Relaxed structures: ScPd2Ga

Films of ScPd2Ga with (110) faces were cut to different thicknesses. Each has the bulk's composition, and bare surfaces. The in-plane lattice was held at the bulk's, and all atoms relaxed.

The (110) surface of ScPd2Ga (Fm-3m), 6.7 Å film, relaxed in r2SCAN:
12
Lattice="4.4807 0 0 0 6.3367 0 0 0 17.4509" pbc="T T F"
Sc 2.24 3.168 6.395
Ga 2.24 0 6.516
Pd 0 1.496 6.608
Pd 0 4.84 6.608
Sc 0 0 8.725
Pd 2.24 1.692 8.725
Ga 0 3.168 8.725
Pd 2.24 4.645 8.725
Pd 0 1.496 10.843
Pd 0 4.84 10.843
Ga 2.24 0 10.935
Sc 2.24 3.168 11.056

The (110) surface of ScPd2Ga (Fm-3m), 6.7 Å film, relaxed in PBEsol:
12
Lattice="4.4509 0 0 0 6.2945 0 0 0 17.4509" pbc="T T F"
Sc 2.225 3.147 6.398
Ga 2.225 0 6.537
Pd 0 1.49 6.619
Pd 0 4.805 6.619
Sc 0 0 8.725
Pd 2.225 1.684 8.725
Ga 0 3.147 8.725
Pd 2.225 4.61 8.725
Pd 0 1.49 10.832
Pd 0 4.805 10.832
Ga 2.225 0 10.914
Sc 2.225 3.147 11.053

The (110) surface of ScPd2Ga (Fm-3m), 11.1 Å film, relaxed in r2SCAN:
20
Lattice="4.4807 0 0 0 6.3367 0 0 0 21.9018" pbc="T T F"
Sc 2.24 3.168 6.399
Ga 2.24 0 6.503
Pd 0 1.478 6.612
Pd 0 4.859 6.612
Ga 0 3.168 8.609
Pd 2.24 1.629 8.698
Pd 2.24 4.708 8.698
Sc 0 0 8.787
Ga 2.24 0 10.951
Pd 0 1.636 10.951
Sc 2.24 3.168 10.951
Pd 0 4.701 10.951
Sc 0 0 13.115
Pd 2.24 1.629 13.204
Pd 2.24 4.708 13.204
Ga 0 3.168 13.292
Pd 0 1.478 15.29
Pd 0 4.859 15.29
Ga 2.24 0 15.399
Sc 2.24 3.168 15.503

The (110) surface of ScPd2Ga (Fm-3m), 11.1 Å film, relaxed in PBEsol:
20
Lattice="4.4509 0 0 0 6.2945 0 0 0 21.9018" pbc="T T F"
Sc 2.225 3.147 6.414
Ga 2.225 0 6.53
Pd 0 1.471 6.638
Pd 0 4.823 6.638
Ga 0 3.147 8.637
Pd 2.225 1.624 8.708
Pd 2.225 4.671 8.708
Sc 0 0 8.797
Ga 2.225 0 10.951
Pd 0 1.62 10.951
Sc 2.225 3.147 10.951
Pd 0 4.674 10.951
Sc 0 0 13.105
Pd 2.225 1.624 13.194
Pd 2.225 4.671 13.194
Ga 0 3.147 13.264
Pd 0 1.471 15.264
Pd 0 4.823 15.264
Ga 2.225 0 15.371
Sc 2.225 3.147 15.488

The (110) surface of ScPd2Ga (Fm-3m), 15.6 Å film, relaxed in r2SCAN:
28
Lattice="4.4807 0 0 0 6.3367 0 0 0 26.3527" pbc="T T F"
Sc 2.24 3.168 6.394
Ga 2.24 0 6.477
Pd 0 1.467 6.588
Pd 0 4.869 6.588
Ga 0 3.168 8.607
Pd 2.24 1.635 8.677
Pd 2.24 4.701 8.677
Sc 0 0 8.762
Ga 2.24 0 10.932
Pd 0 1.611 10.947
Sc 2.24 3.168 10.938
Pd 0 4.725 10.947
Sc 0 0 13.176
Pd 2.24 1.578 13.176
Ga 0 3.168 13.176
Pd 2.24 4.759 13.176
Ga 2.24 0 15.42
Pd 0 1.611 15.406
Sc 2.24 3.168 15.414
Pd 0 4.725 15.406
Sc 0 0 17.591
Pd 2.24 1.635 17.675
Ga 0 3.168 17.746
Pd 2.24 4.701 17.675
Pd 0 1.467 19.765
Pd 0 4.869 19.765
Ga 2.24 0 19.875
Sc 2.24 3.168 19.959

The (110) surface of ScPd2Ga (Fm-3m), 15.6 Å film, relaxed in PBEsol:
28
Lattice="4.4509 0 0 0 6.2945 0 0 0 26.3527" pbc="T T F"
Sc 2.225 3.147 6.424
Ga 2.225 0 6.52
Pd 0 1.462 6.63
Pd 0 4.833 6.63
Ga 0 3.147 8.647
Pd 2.225 1.629 8.703
Pd 2.225 4.665 8.703
Sc 0 0 8.789
Ga 2.225 0 10.942
Pd 0 1.599 10.961
Sc 2.225 3.147 10.953
Pd 0 4.695 10.961
Sc 0 0 13.176
Pd 2.225 1.568 13.176
Ga 0 3.147 13.176
Pd 2.225 4.727 13.176
Ga 2.225 0 15.411
Pd 0 1.599 15.392
Sc 2.225 3.147 15.4
Pd 0 4.695 15.392
Sc 0 0 17.564
Pd 2.225 1.629 17.649
Pd 2.225 4.665 17.649
Ga 0 3.147 17.706
Pd 0 1.462 19.723
Pd 0 4.833 19.723
Ga 2.225 0 19.833
Sc 2.225 3.147 19.929

The (110) surface of ScPd2Ga (Fm-3m), 20.0 Å film, relaxed in r2SCAN:
36
Lattice="4.4807 0 0 0 6.3367 0 0 0 30.8036" pbc="T T F"
Sc 2.24 3.168 6.4
Ga 2.24 0 6.487
Pd 0 1.475 6.586
Pd 0 4.862 6.586
Ga 0 3.168 8.608
Sc 0 0 8.75
Pd 2.24 1.628 8.684
Pd 2.24 4.708 8.684
Ga 2.24 0 10.924
Pd 0 1.611 10.932
Sc 2.24 3.168 10.942
Pd 0 4.725 10.932
Sc 0 0 13.151
Pd 2.24 1.577 13.166
Ga 0 3.168 13.181
Pd 2.24 4.76 13.166
Ga 2.24 0 15.402
Pd 0 1.585 15.402
Sc 2.24 3.168 15.402
Pd 0 4.752 15.402
Pd 2.24 1.577 17.638
Ga 0 3.168 17.623
Pd 2.24 4.76 17.638
Sc 0 0 17.652
Ga 2.24 0 19.88
Pd 0 1.611 19.872
Sc 2.24 3.168 19.862
Pd 0 4.725 19.872
Sc 0 0 22.054
Pd 2.24 1.628 22.119
Pd 2.24 4.708 22.119
Ga 0 3.168 22.196
Pd 0 1.475 24.218
Pd 0 4.862 24.218
Ga 2.24 0 24.316
Sc 2.24 3.168 24.403

The (110) surface of ScPd2Ga (Fm-3m), 20.0 Å film, relaxed in PBEsol:
36
Lattice="4.4509 0 0 0 6.2945 0 0 0 30.8036" pbc="T T F"
Sc 2.225 3.147 6.44
Ga 2.225 0 6.547
Pd 0 1.469 6.643
Pd 0 4.826 6.643
Pd 2.225 1.623 8.723
Ga 0 3.147 8.663
Pd 2.225 4.671 8.723
Sc 0 0 8.792
Ga 2.225 0 10.947
Pd 0 1.598 10.961
Sc 2.225 3.147 10.97
Pd 0 4.697 10.961
Sc 0 0 13.167
Pd 2.225 1.568 13.181
Ga 0 3.147 13.194
Pd 2.225 4.726 13.181
Ga 2.225 0 15.402
Pd 0 1.574 15.402
Sc 2.225 3.147 15.402
Pd 0 4.72 15.402
Sc 0 0 17.636
Pd 2.225 1.568 17.623
Ga 0 3.147 17.61
Pd 2.225 4.726 17.623
Pd 0 1.598 19.843
Sc 2.225 3.147 19.833
Pd 0 4.697 19.843
Ga 2.225 0 19.856
Sc 0 0 22.012
Pd 2.225 1.623 22.081
Ga 0 3.147 22.14
Pd 2.225 4.671 22.081
Pd 0 1.469 24.161
Pd 0 4.826 24.161
Ga 2.225 0 24.257
Sc 2.225 3.147 24.363
